Relaxed structures: WAs2

In WAs2, every W atom was replaced by Nb, Mo or Ta. Each began in the structure of WAs2, and the atoms and the lattice relaxed within its symmetry.

NbAs2 (I4/mmm), held on the lattice of WAs2, relaxed in PBE+D3(BJ) (VASP):
{"group": "I4/mmm", "cell": {"a": 3.11, "c": 10.795}, "sites": [["As", "4e", 0, 0, 0.3558], ["Nb", "2a", 0, 0, 0]]}
